Relaxed structures: HfSn3S8

In HfSn3S8, one Sn atom in 6 (site 2 of 3) was replaced by Nb, In or Sb. All runs used one cell of 24 atoms, in which the atoms and the lattice relaxed.

HfSn3S8 (Pm), relaxed in r2SCAN+D3(BJ):
{"group": "Pm", "cell": {"a": 6.358, "b": 3.648, "c": 11.906, "beta": 90.42}, "sites": [["Hf", "1a", 0.6669, 0, 0.1259], ["S", "1a", 0.0013, 0, 0.0032], ["S", "1a", 0.332, 0, 0.2469], ["S", "1a", 0.6679, 0, 0.7473], ["S", "1a", 0.9982, 0, 0.5021], ["S", "1b", 0.1678, 0.5, 0.7479], ["S", "1b", 0.4976, 0.5, 0.502], ["S", "1b", 0.5057, 0.5, 0.0036], ["S", "1b", 0.8291, 0.5, 0.2469], ["Sn", "1a", 0.3326, 0, 0.6251], ["Sn", "1b", 0.1676, 0.5, 0.1245], ["Sn", "1b", 0.8331, 0.5, 0.6246]]}

HfSn3S8 (Pm), relaxed in rVV10:
{"group": "Pm", "cell": {"a": 6.492, "b": 3.716, "c": 11.758, "beta": 90.61}, "sites": [["Hf", "1a", 0.6669, 0, 0.126], ["S", "1a", 0.3355, 0, 0.2503], ["S", "1a", 0.6688, 0, 0.751], ["S", "1a", 0.9975, 0, 0.498], ["S", "1a", 0.9987, 0, 0], ["S", "1b", 0.1682, 0.5, 0.7522], ["S", "1b", 0.496, 0.5, 0.4979], ["S", "1b", 0.5085, 0.5, 0.0009], ["S", "1b", 0.8264, 0.5, 0.2495], ["Sn", "1a", 0.3322, 0, 0.6254], ["Sn", "1b", 0.168, 0.5, 0.1246], ["Sn", "1b", 0.8332, 0.5, 0.6244]]}

HfSn3S8 (Pm), relaxed in r2SCAN+rVV10:
{"group": "Pm", "cell": {"a": 6.362, "b": 3.65, "c": 11.931, "beta": 90.45}, "sites": [["Hf", "1a", 0.6669, 0, 0.126], ["S", "1a", 0.0012, 0, 0.0035], ["S", "1a", 0.3322, 0, 0.2469], ["S", "1a", 0.668, 0, 0.7471], ["S", "1a", 0.998, 0, 0.5021], ["S", "1b", 0.1678, 0.5, 0.7476], ["S", "1b", 0.4974, 0.5, 0.502], ["S", "1b", 0.5059, 0.5, 0.0039], ["S", "1b", 0.8293, 0.5, 0.2469], ["Sn", "1a", 0.3325, 0, 0.6249], ["Sn", "1b", 0.1676, 0.5, 0.1246], ["Sn", "1b", 0.8331, 0.5, 0.6245]]}

Nb substituting for Sn (site 2 of 3) in HfSn3S8 (Pm), 1 in 6, spin-polarized, relaxed in r2SCAN+D3(BJ):
24
Lattice="0 -7.3134 0 6.3138 -3.6567 0.0158 0.0294 3.6567 11.8398" pbc="T T T"
S 3.07 -1.828 0.037
S 6.272 -7.197 0.113
S 3.182 -5.485 0.059
S 6.272 -3.773 0.113
Sn 5.251 -9.142 1.454
Hf 2.136 -7.26 1.451
Hf 2.136 -3.71 1.451
Nb 5.392 -5.485 1.661
S 4.213 -7.265 2.907
S 1.118 -5.485 2.917
S 4.213 -3.705 2.907
S 1.033 -1.828 2.964
S 3.179 -5.485 5.932
S 0.015 -3.655 5.921
S 3.178 -1.828 5.929
S 0.015 -0.002 5.921
Sn 4.224 -7.313 7.402
Sn 1.067 -5.485 7.385
Sn 4.224 -3.657 7.402
Sn 1.066 -1.828 7.387
S 5.275 -5.485 8.869
S 2.112 -3.656 8.852
S 5.274 -1.828 8.863
S 2.112 -0.001 8.852

Nb substituting for Sn (site 2 of 3) in HfSn3S8 (Pm), 1 in 6, spin-polarized, relaxed in rVV10:
24
Lattice="0 -7.449 0 6.4397 -3.7245 0.0275 0.0522 3.7245 11.7371" pbc="T T T"
S 3.109 -1.862 0.013
S 6.406 -7.285 0.106
S 6.406 -3.888 0.106
Sn 5.353 -9.311 1.441
Hf 2.196 -7.37 1.415
Hf 2.196 -3.803 1.415
Nb 5.562 -5.587 1.711
S 4.283 -7.366 2.91
S 1.172 -5.587 2.909
S 4.283 -3.807 2.91
S 1.072 -1.862 2.989
S 3.257 -5.587 5.847
S 3.258 -1.862 5.841
S 6.465 -7.448 5.855
S 6.465 -3.726 5.855
Sn 1.097 -5.587 7.324
Sn 1.097 -1.862 7.325
Sn 4.319 -7.448 7.352
Sn 4.319 -3.725 7.352
S 2.159 -3.723 8.823
S 5.388 -1.862 8.843
S 2.159 -0.001 8.823
S 5.392 -5.587 8.854
S 3.265 -1.862 11.738

Nb substituting for Sn (site 2 of 3) in HfSn3S8 (Pm), 1 in 6, spin-polarized, relaxed in r2SCAN+rVV10:
24
Lattice="0 -7.3176 0 6.317 -3.6588 0.0152 0.0284 3.6588 11.864" pbc="T T T"
S 3.07 -1.829 0.038
S 6.276 -7.201 0.114
S 3.184 -5.488 0.062
S 6.276 -3.776 0.114
Sn 5.253 -9.147 1.455
Hf 2.137 -7.265 1.456
Hf 2.137 -3.711 1.456
Nb 5.392 -5.488 1.663
S 4.216 -7.27 2.912
S 1.118 -5.488 2.924
S 4.216 -3.707 2.912
S 1.033 -1.829 2.969
S 3.18 -5.488 5.943
S 0.015 -3.657 5.933
S 3.179 -1.829 5.94
S 0.015 -0.002 5.933
Sn 4.226 -7.317 7.416
Sn 1.067 -5.488 7.399
Sn 4.226 -3.659 7.416
Sn 1.066 -1.829 7.401
S 5.278 -5.488 8.886
S 2.113 -3.658 8.869
S 5.276 -1.829 8.879
S 2.113 -0.001 8.869

In substituting for Sn (site 2 of 3) in HfSn3S8 (Pm), 1 in 6, relaxed in r2SCAN+D3(BJ):
24
Lattice="0 -7.2938 0 6.4086 -3.6469 0.0193 0.0376 3.6469 11.6724" pbc="T T T"
S 0.023 -7.255 0.019
S 3.115 -5.47 0.024
S 0.023 -3.685 0.019
S 3.151 -1.823 0.013
Sn 5.341 -9.117 1.463
Hf 2.142 -7.293 1.481
In 5.344 -5.47 1.467
Hf 2.142 -3.648 1.481
S 4.27 -7.334 2.91
S 1.122 -5.47 2.927
S 4.27 -3.607 2.91
S 1.162 -1.823 2.92
S 3.234 -5.47 5.844
S 0.026 -3.645 5.837
S 0.026 -0.002 5.837
S 3.229 -1.823 5.851
Sn 4.296 -7.294 7.308
Sn 1.09 -5.47 7.293
Sn 4.296 -3.646 7.308
Sn 1.09 -1.823 7.299
S 5.359 -5.47 8.767
S 2.156 -3.649 8.751
S 5.362 -1.823 8.768
S 2.156 0.002 8.751

In substituting for Sn (site 2 of 3) in HfSn3S8 (Pm), 1 in 6, relaxed in rVV10:
24
Lattice="0 -7.476 0 6.5373 -3.738 0.0692 0.13 3.738 11.4356" pbc="T T T"
Sn 5.457 -9.345 1.475
Hf 2.2 -7.474 1.464
In 5.461 -5.607 1.472
Hf 2.2 -3.74 1.464
S 4.355 -7.507 2.915
S 1.188 -5.607 2.908
S 4.355 -3.707 2.915
S 1.22 -1.869 2.899
S 3.371 -5.607 5.694
S 0.093 -3.735 5.663
S 3.364 -1.869 5.703
S 0.093 -0.003 5.663
Sn 4.437 -7.477 7.201
Sn 1.168 -5.607 7.154
Sn 4.437 -3.737 7.201
Sn 1.169 -1.869 7.162
S 2.243 -3.741 8.647
S 2.243 0.003 8.647
S 5.511 -5.607 8.696
S 5.514 -1.869 8.696
S 0.176 -3.704 11.42
S 3.302 -1.869 11.441
S 0.176 -0.034 11.42
S 3.33 1.869 11.433

In substituting for Sn (site 2 of 3) in HfSn3S8 (Pm), 1 in 6, relaxed in r2SCAN+rVV10:
24
Lattice="0 -7.2974 0 6.4109 -3.6487 0.0186 0.0362 3.6487 11.6876" pbc="T T T"
S 0.021 -7.259 0.019
S 3.113 -5.473 0.023
S 0.021 -3.687 0.019
S 3.149 -1.824 0.013
Sn 5.341 -9.122 1.463
Hf 2.141 -7.296 1.484
In 5.344 -5.473 1.468
Hf 2.141 -3.65 1.484
S 4.27 -7.338 2.913
S 1.122 -5.473 2.931
S 4.27 -3.608 2.913
S 1.161 -1.824 2.925
S 3.236 -5.473 5.849
S 0.026 -3.647 5.843
S 0.026 -0.001 5.843
S 3.231 -1.824 5.856
Sn 4.299 -7.298 7.316
Sn 1.092 -5.473 7.302
Sn 4.299 -3.648 7.316
Sn 1.092 -1.824 7.308
S 5.361 -5.473 8.779
S 2.158 -3.651 8.763
S 5.365 -1.824 8.78
S 2.158 0.002 8.763

Sb substituting for Sn (site 2 of 3) in HfSn3S8 (Pm), 1 in 6, relaxed in r2SCAN+D3(BJ):
24
Lattice="0 -7.2974 0 6.3843 -3.6487 0.0077 0.0153 3.6487 11.8881" pbc="T T T"
S 0.044 -7.279 0.023
S 0.044 -3.667 0.023
S 3.169 -1.824 0.048
S 3.181 -5.473 0.057
Sn 5.324 -9.122 1.486
Hf 2.137 -7.297 1.499
Sb 5.326 -5.473 1.49
Hf 2.137 -3.649 1.499
S 1.094 -5.473 2.934
S 1.086 -1.824 2.927
S 4.231 -7.317 2.957
S 4.231 -3.629 2.957
S 6.39 -7.297 5.977
S 3.199 -5.473 5.972
S 6.39 -3.649 5.977
S 3.199 -1.824 5.971
Sn 4.263 -7.297 7.434
Sn 1.067 -5.473 7.427
Sn 4.263 -3.649 7.434
Sn 1.066 -1.824 7.428
S 5.323 -5.473 8.895
S 2.132 -3.648 8.886
S 5.324 -1.824 8.894
S 2.132 -0.001 8.886

Sb substituting for Sn (site 2 of 3) in HfSn3S8 (Pm), 1 in 6, relaxed in rVV10:
24
Lattice="0 -7.4356 0 6.5119 -3.7178 0.0189 0.0367 3.7178 11.7377" pbc="T T T"
S 3.233 -5.577 0.023
S 3.214 -1.859 0.016
Sn 5.433 -9.295 1.472
Hf 2.188 -7.435 1.486
Sb 5.438 -5.577 1.476
Hf 2.188 -3.719 1.486
S 1.144 -5.577 2.928
S 1.134 -1.859 2.927
S 4.303 -7.459 2.97
S 4.303 -3.695 2.97
S 6.527 -7.436 5.865
S 3.277 -5.577 5.855
S 6.527 -3.718 5.865
S 3.277 -1.859 5.854
Sn 1.096 -5.577 7.335
Sn 1.095 -1.859 7.337
Sn 4.359 -7.435 7.353
Sn 4.359 -3.718 7.353
S 5.437 -5.577 8.847
S 2.179 -3.717 8.826
S 5.438 -1.859 8.845
S 2.179 -0.001 8.826
S 0.109 -3.693 11.714
S 0.109 -0.025 11.714

Sb substituting for Sn (site 2 of 3) in HfSn3S8 (Pm), 1 in 6, relaxed in r2SCAN+rVV10:
24
Lattice="0 -7.3003 0 6.3871 -3.6501 0.0081 0.016 3.6501 11.9096" pbc="T T T"
S 0.047 -7.28 0.024
S 0.047 -3.67 0.024
S 3.171 -1.825 0.05
S 3.183 -5.475 0.058
Sn 5.328 -9.125 1.49
Hf 2.14 -7.3 1.504
Sb 5.33 -5.475 1.491
Hf 2.14 -3.65 1.504
S 1.097 -5.475 2.939
S 1.088 -1.825 2.933
S 4.235 -7.319 2.963
S 4.235 -3.631 2.963
S 6.391 -7.3 5.988
S 3.199 -5.475 5.983
S 6.391 -3.65 5.988
S 3.198 -1.825 5.982
Sn 4.263 -7.3 7.448
Sn 1.066 -5.475 7.44
Sn 4.263 -3.651 7.448
Sn 1.065 -1.825 7.442
S 5.324 -5.475 8.911
S 2.131 -3.649 8.902
S 5.324 -1.825 8.91
S 2.131 -0.001 8.902
